Tetragonal GdPt2Si2 from first principles

The starting structure is Materials Project mp-637220.

Method
VASP relaxed the atoms and the lattice in PBE+U, with PBE PAW potentials (Si, Gd, Pt), a 520 eV cutoff, Gaussian smearing of 0.1 eV, U = 6 eV on Gd f and 6×6×3 k-points along the computed cell's own vectors. The spins are collinear and spin–orbit coupling is left out, so no moment has an orbital part. An atom's moment is the part within a sphere round it, so the atoms' moments needn't add up to the cell's. In a test, a search of spin orders like the one below ended with antiparallel spins for three in four known antiferromagnets, and with parallel ones for seven in eight ferromagnets.

Computing times, on virtual CPUs of a shared Intel Xeon server
Method | k-points | Work | Runs | Total CPU time
PBE+U (VASP) | 6×6×3 | 1 cell of 10 atoms, relaxed | 7 | 13 h
A total includes any relaxation, mostly from another method's geometry, and further runs for band edges, spin states, other properties or references, whose cells and meshes can differ.

The PBE+U formation energy is against the pure elements, each relaxed by the same method, and has no fitted corrections. In a test on known compounds, such values lay typically 0.05 eV per atom from measured enthalpies, and over 0.18 in one case of ten. It doesn't show whether the crystal is stable against other compounds.

Results
Net spin moment of the 10-atom cell: PBE+U gives 14.69 μB
Formation energy: PBE+U gives −1.074 eV/atom
Volume: PBE+U gives 17.65 Å³ per atom

In PBE+U the state given has parallel spins, and no gap or one of under 0.1 eV. Its spins started with sizes of 7 μB on Gd. The crystal was first relaxed from a start with parallel spins, and two other patterns of signs were then tried at that geometry. The first state is the one given. The nearest other had antiparallel spins that cancel, and lay 1 meV per atom of Gd above it. So small a difference leaves the true order open. The relaxation kept the symmetry of the atoms and their starting spins. Any distortions of under 0.02 Å were then averaged out.

Structure
The crystal is tetragonal, P4/nmm (No. 129, origin choice 1), with a = 4.235 Å, c = 9.839 Å. These and the sites are of the conventional cell, and the computed one has 10 atoms.

Element | Site | Position | Spin moment in PBE+U (μB)
Si | 2c | 1/2, 0, 0.1323 | 0.00
Si | 2b | 0, 0, 1/2 | 0.00
Gd | 2c | 0, 1/2, 0.2541 | 6.92
Pt | 2c | 1/2, 0, 0.3773 | 0.00
Pt | 2a | 0, 0, 0 | 0.06

Experiment
The measured lattice constant a is 4.183 Å (Gignoux et al., 1991), while PBE+U gives 4.235 Å. The measured lattice constant c is 9.813 Å (Gignoux et al., 1991), while PBE+U gives 9.839 Å.